Relaxed structures: SnGeSb4Te8

Hydrostatic pressure was applied to SnGeSb4Te8. The atoms and the lattice relaxed at each pressure.

SnGeSb4Te8 (R-3m), relaxed in LDA (CP2K):
{"group": "R-3m", "cell": {"a": 4.274, "c": 80.91}, "sites": [["Ge", "3b", 0, 0, 0.5], ["Sb", "6c", 0, 0, 0.2112], ["Sb", "6c", 0, 0, 0.286], ["Sn", "3a", 0, 0, 0], ["Te", "6c", 0, 0, 0.0681], ["Te", "6c", 0, 0, 0.1464], ["Te", "6c", 0, 0, 0.3563], ["Te", "6c", 0, 0, 0.4345]]}

SnGeSb4Te8 (R-3m), at 1.5 GPa, relaxed in rev-vdW-DF2 (VASP):
{"group": "R-3m", "cell": {"a": 4.285, "c": 81.185}, "sites": [["Ge", "3b", 0, 0, 0.5], ["Sb", "6c", 0, 0, 0.2115], ["Sb", "6c", 0, 0, 0.2856], ["Sn", "3a", 0, 0, 0], ["Te", "6c", 0, 0, 0.0688], ["Te", "6c", 0, 0, 0.1462], ["Te", "6c", 0, 0, 0.3567], ["Te", "6c", 0, 0, 0.4341]]}

SnGeSb4Te8 (R-3m), at 1.5 GPa, relaxed in LDA (CP2K):
{"group": "R-3m", "cell": {"a": 4.237, "c": 79.735}, "sites": [["Ge", "3b", 0, 0, 0.5], ["Sb", "6c", 0, 0, 0.2115], ["Sb", "6c", 0, 0, 0.2857], ["Sn", "3a", 0, 0, 0], ["Te", "6c", 0, 0, 0.0688], ["Te", "6c", 0, 0, 0.1463], ["Te", "6c", 0, 0, 0.3564], ["Te", "6c", 0, 0, 0.4339]]}

SnGeSb4Te8 (R-3m), at 3 GPa, relaxed in rev-vdW-DF2 (VASP):
{"group": "R-3m", "cell": {"a": 4.247, "c": 80.232}, "sites": [["Ge", "3b", 0, 0, 0.5], ["Sb", "6c", 0, 0, 0.2116], ["Sb", "6c", 0, 0, 0.2854], ["Sn", "3a", 0, 0, 0], ["Te", "6c", 0, 0, 0.0693], ["Te", "6c", 0, 0, 0.1462], ["Te", "6c", 0, 0, 0.3568], ["Te", "6c", 0, 0, 0.4337]]}

SnGeSb4Te8 (R-3m), at 3 GPa, relaxed in LDA (CP2K):
{"group": "R-3m", "cell": {"a": 4.203, "c": 78.949}, "sites": [["Ge", "3b", 0, 0, 0.5], ["Sb", "6c", 0, 0, 0.2116], ["Sb", "6c", 0, 0, 0.2855], ["Sn", "3a", 0, 0, 0], ["Te", "6c", 0, 0, 0.0692], ["Te", "6c", 0, 0, 0.1463], ["Te", "6c", 0, 0, 0.3565], ["Te", "6c", 0, 0, 0.4335]]}

SnGeSb4Te8 (R-3m), at 4.5 GPa, relaxed in rev-vdW-DF2 (VASP):
{"group": "R-3m", "cell": {"a": 4.211, "c": 79.607}, "sites": [["Ge", "3b", 0, 0, 0.5], ["Sb", "6c", 0, 0, 0.2116], ["Sb", "6c", 0, 0, 0.2852], ["Sn", "3a", 0, 0, 0], ["Te", "6c", 0, 0, 0.0696], ["Te", "6c", 0, 0, 0.1462], ["Te", "6c", 0, 0, 0.3569], ["Te", "6c", 0, 0, 0.4334]]}

SnGeSb4Te8 (R-3m), at 4.5 GPa, relaxed in LDA (CP2K):
{"group": "R-3m", "cell": {"a": 4.171, "c": 78.339}, "sites": [["Ge", "3b", 0, 0, 0.5], ["Sb", "6c", 0, 0, 0.2117], ["Sb", "6c", 0, 0, 0.2854], ["Sn", "3a", 0, 0, 0], ["Te", "6c", 0, 0, 0.0696], ["Te", "6c", 0, 0, 0.1463], ["Te", "6c", 0, 0, 0.3566], ["Te", "6c", 0, 0, 0.4333]]}
